Relaxed structures: Al2NP

The N and P atoms of Al2NP were arranged in different patterns on the sites that they share. All patterns used one cell of 16 atoms with 8 of these sites, and the atoms and the lattice relaxed.

Al2NP (P-4m2), Pm order with 67% unlike pairs, relaxed in PBEsol (VASP):
{"group": "P-4m2", "cell": {"a": 3.471, "c": 4.896}, "sites": [["Al", "2g", 0, 0.5, 0.3062], ["N", "1c", 0.5, 0.5, 0.5], ["P", "1a", 0, 0, 0]]}

Al2NP (R3m), Pm order with 50% unlike pairs, relaxed in PBEsol (VASP):
{"group": "R3m", "cell": {"a": 3.447, "c": 17.431}, "sites": [["Al", "3a", 0, 0, 0.0743], ["Al", "3a", 0, 0, 0.5461], ["N", "3a", 0, 0, 0.4371], ["P", "3a", 0, 0, 0.9399]]}
